Relaxed structures: Co2Al5

Biaxial strain was applied to Co2Al5 in the (0001) plane. Positive strain is tensile. The atoms and the rest of the lattice relaxed, so that the only stress is the imposed one.

Co2Al5 (P63/mmc), -3% biaxial strain in the (0001) plane, relaxed in r2SCAN (VASP):
{"group": "P6_3/mmc", "cell": {"a": 7.377, "c": 7.636}, "sites": [["Al", "2a", 0, 0, 0], ["Al", "6h", 0.0666, 0.5333, 0.25], ["Al", "12k", 0.1959, 0.3917, 0.5585], ["Co", "2d", "1/3", "2/3", 0.75], ["Co", "6h", 0.1253, 0.2505, 0.25]]}

Co2Al5 (P63/mmc), -3% biaxial strain in the (0001) plane, relaxed in PBEsol (Quantum ESPRESSO):
{"group": "P6_3/mmc", "cell": {"a": 7.378, "c": 7.643}, "sites": [["Al", "2a", 0, 0, 0], ["Al", "6h", 0.0672, 0.5336, 0.75], ["Al", "12k", 0.196, 0.3921, 0.058], ["Co", "2c", "1/3", "2/3", 0.25], ["Co", "6h", 0.1251, 0.2502, 0.75]]}

Co2Al5 (P63/mmc), -1.5% biaxial strain in the (0001) plane, relaxed in r2SCAN (VASP):
{"group": "P6_3/mmc", "cell": {"a": 7.491, "c": 7.57}, "sites": [["Al", "2a", 0, 0, 0], ["Al", "6h", 0.0654, 0.5327, 0.75], ["Al", "12k", 0.1948, 0.3896, 0.0599], ["Co", "2c", "1/3", "2/3", 0.25], ["Co", "6h", 0.1261, 0.2522, 0.75]]}

Co2Al5 (P63/mmc), -1.5% biaxial strain in the (0001) plane, relaxed in PBEsol (Quantum ESPRESSO):
{"group": "P6_3/mmc", "cell": {"a": 7.492, "c": 7.581}, "sites": [["Al", "2a", 0, 0, 0], ["Al", "6h", 0.0662, 0.5331, 0.25], ["Al", "12k", 0.1951, 0.3901, 0.5594], ["Co", "2d", "1/3", "2/3", 0.75], ["Co", "6h", 0.126, 0.252, 0.25]]}

Co2Al5 (P63/mmc), +1.5% biaxial strain in the (0001) plane, relaxed in r2SCAN (VASP):
{"group": "P6_3/mmc", "cell": {"a": 7.719, "c": 7.46}, "sites": [["Al", "2a", 0, 0, 0], ["Al", "6h", 0.0616, 0.5308, 0.75], ["Al", "12k", 0.1932, 0.3864, 0.0614], ["Co", "2c", "1/3", "2/3", 0.25], ["Co", "6h", 0.1276, 0.2552, 0.75]]}

Co2Al5 (P63/mmc), +1.5% biaxial strain in the (0001) plane, relaxed in PBEsol (Quantum ESPRESSO):
{"group": "P6_3/mmc", "cell": {"a": 7.721, "c": 7.468}, "sites": [["Al", "2a", 0, 0, 0], ["Al", "6h", 0.0633, 0.5317, 0.25], ["Al", "12k", 0.1935, 0.387, 0.561], ["Co", "2d", "1/3", "2/3", 0.75], ["Co", "6h", 0.1275, 0.2551, 0.25]]}

Co2Al5 (P63/mmc), +3% biaxial strain in the (0001) plane, relaxed in r2SCAN (VASP):
{"group": "P6_3/mmc", "cell": {"a": 7.833, "c": 7.41}, "sites": [["Al", "2a", 0, 0, 0], ["Al", "6h", 0.0591, 0.5295, 0.25], ["Al", "12k", 0.1926, 0.3852, 0.5616], ["Co", "2d", "1/3", "2/3", 0.75], ["Co", "6h", 0.1281, 0.2562, 0.25]]}

Co2Al5 (P63/mmc), +3% biaxial strain in the (0001) plane, relaxed in PBEsol (Quantum ESPRESSO):
{"group": "P6_3/mmc", "cell": {"a": 7.835, "c": 7.417}, "sites": [["Al", "2a", 0, 0, 0], ["Al", "6h", 0.0614, 0.5307, 0.25], ["Al", "12k", 0.193, 0.3859, 0.5613], ["Co", "2d", "1/3", "2/3", 0.75], ["Co", "6h", 0.1281, 0.2563, 0.25]]}

Co2Al5 (P63/mmc), +3% biaxial strain in the (0001) plane, other dimensions held, relaxed in r2SCAN (VASP):
{"group": "P6_3/mmc", "cell": {"a": 7.833, "c": 7.514}, "sites": [["Al", "2a", 0, 0, 0], ["Al", "6h", 0.0593, 0.5296, 0.25], ["Al", "12k", 0.1925, 0.3851, 0.562], ["Co", "2d", "1/3", "2/3", 0.75], ["Co", "6h", 0.1284, 0.2567, 0.25]]}

Co2Al5 (P63/mmc), +3% biaxial strain in the (0001) plane, other dimensions held, relaxed in PBEsol (Quantum ESPRESSO):
{"group": "P6_3/mmc", "cell": {"a": 7.835, "c": 7.52}, "sites": [["Al", "2a", 0, 0, 0], ["Al", "6h", 0.0615, 0.5308, 0.25], ["Al", "12k", 0.193, 0.3859, 0.5616], ["Co", "2d", "1/3", "2/3", 0.75], ["Co", "6h", 0.1283, 0.2567, 0.25]]}
